Relaxed structures: MoNiSi

Films of MoNiSi with (100) faces were cut to different thicknesses. Each has the bulk's composition, and bare surfaces. Indices refer to the conventional cell of the ordered crystal (Pnma). The in-plane lattice was held at the bulk's, and all atoms relaxed.

MoNiSi (Pnma), relaxed in r2SCAN:
{"group": "Pnma", "cell": {"a": 6.008, "b": 3.583, "c": 6.996}, "sites": [["Mo", "4c", 0.0212, 0.25, 0.83], ["Ni", "4c", 0.1514, 0.25, 0.434], ["Si", "4c", 0.2219, 0.75, 0.6223]]}

MoNiSi (Pnma), relaxed in PBEsol:
{"group": "Pnma", "cell": {"a": 5.966, "b": 3.596, "c": 6.96}, "sites": [["Mo", "4c", 0.0209, 0.25, 0.8287], ["Ni", "4c", 0.1524, 0.25, 0.4339], ["Si", "4c", 0.223, 0.75, 0.6214]]}

The (100) surface of MoNiSi (Pnma), 6.0 Å film, relaxed in r2SCAN:
12
Lattice="3.5858 0 0 0 6.9928 0 0 0 18.6439" pbc="T T F"
Si 0.896 1.005 6.499
Ni 2.689 6.752 6.864
Mo 2.689 2.33 7.811
Mo 0.896 4.484 8.021
Ni 0.896 0.403 8.703
Si 2.689 6.005 8.989
Si 0.896 2.509 9.655
Ni 2.689 3.9 9.941
Mo 2.689 0.987 10.623
Mo 0.896 5.826 10.833
Ni 0.896 3.255 11.78
Si 2.689 4.501 12.145

The (100) surface of MoNiSi (Pnma), 6.0 Å film, relaxed in PBEsol (doubtful: this method may have relaxed the cell to another structure than the given one):
12
Lattice="3.5958 0 0 0 6.9604 0 0 0 18.6439" pbc="T T F"
Si 0.899 1.663 6.453
Ni 2.697 0.273 6.609
Mo 2.697 2.107 8.216
Mo 0.899 3.929 8.16
Ni 0.899 0.196 8.368
Si 2.697 5.753 8.465
Si 0.899 2.273 10.179
Ni 2.697 3.676 10.276
Mo 0.899 5.587 10.428
Mo 2.697 0.449 10.484
Ni 0.899 3.753 12.035
Si 2.697 5.143 12.191

The (100) surface of MoNiSi (Pnma), 8.9 Å film, relaxed in r2SCAN:
18
Lattice="3.5858 0 0 0 6.9928 0 0 0 21.6269" pbc="T T F"
Si 0.896 0.981 6.524
Ni 2.689 6.779 6.929
Mo 2.689 2.461 7.7
Mo 0.896 4.634 7.987
Ni 0.896 0.479 8.76
Si 2.689 6.101 9.066
Si 0.896 2.625 9.495
Ni 2.689 3.972 9.913
Mo 2.689 1.169 10.699
Mo 0.896 5.824 10.927
Ni 0.896 3.02 11.714
Si 2.689 4.367 12.132
Si 0.896 0.892 12.561
Ni 2.689 6.514 12.867
Mo 2.689 2.359 13.64
Mo 0.896 4.532 13.927
Ni 0.896 0.213 14.698
Si 2.689 6.012 15.103

The (100) surface of MoNiSi (Pnma), 8.9 Å film, relaxed in PBEsol:
18
Lattice="3.5958 0 0 0 6.9604 0 0 0 21.6269" pbc="T T F"
Si 0.899 0.989 6.546
Ni 2.697 6.747 6.95
Mo 2.697 2.452 7.719
Mo 0.899 4.625 8.005
Ni 0.899 0.481 8.776
Si 2.697 6.087 9.087
Si 0.899 2.618 9.503
Ni 2.697 3.957 9.908
Mo 2.697 1.179 10.704
Mo 0.899 5.782 10.923
Ni 0.899 3.003 11.719
Si 2.697 4.342 12.124
Si 0.899 0.873 12.54
Ni 2.697 6.48 12.85
Mo 2.697 2.336 13.622
Mo 0.899 4.509 13.908
Ni 0.899 0.213 14.676
Si 2.697 5.972 15.081

The (100) surface of MoNiSi (Pnma), 11.9 Å film, relaxed in r2SCAN:
24
Lattice="3.5858 0 0 0 6.9928 0 0 0 24.61" pbc="T T F"
Si 0.896 0.953 6.504
Ni 2.689 6.749 6.913
Mo 2.689 2.418 7.7
Mo 0.896 4.586 7.972
Ni 0.896 0.441 8.734
Si 2.689 6.06 9.05
Si 0.896 2.6 9.499
Ni 2.689 3.932 9.911
Mo 2.689 1.132 10.655
Mo 0.896 5.765 10.897
Ni 0.896 2.997 11.737
Si 2.689 4.323 12.14
Si 0.896 0.827 12.47
Ni 2.689 6.493 12.873
Mo 2.689 2.268 13.712
Mo 0.896 4.629 13.954
Ni 0.896 0.436 14.699
Si 2.689 6.097 15.111
Si 0.896 2.564 15.56
Ni 2.689 3.937 15.876
Mo 2.689 1.09 16.638
Mo 0.896 5.914 16.91
Ni 0.896 3.253 17.697
Si 2.689 4.45 18.106

The (100) surface of MoNiSi (Pnma), 11.9 Å film, relaxed in PBEsol:
24
Lattice="3.5958 0 0 0 6.9604 0 0 0 24.61" pbc="T T F"
Si 0.899 0.956 6.537
Ni 2.697 6.71 6.946
Mo 2.697 2.405 7.729
Mo 0.899 4.577 8.004
Ni 0.899 0.44 8.762
Si 2.697 6.042 9.083
Si 0.899 2.589 9.517
Ni 2.697 3.913 9.918
Mo 2.697 1.135 10.669
Mo 0.899 5.723 10.905
Ni 0.899 2.979 11.749
Si 2.697 4.292 12.149
Si 0.899 0.812 12.461
Ni 2.697 6.459 12.861
Mo 2.697 2.243 13.705
Mo 0.899 4.616 13.941
Ni 0.899 0.433 14.692
Si 2.697 6.069 15.093
Si 0.899 2.562 15.526
Ni 2.697 3.921 15.848
Mo 2.697 1.097 16.606
Mo 0.899 5.885 16.881
Ni 0.899 3.23 17.664
Si 2.697 4.436 18.073
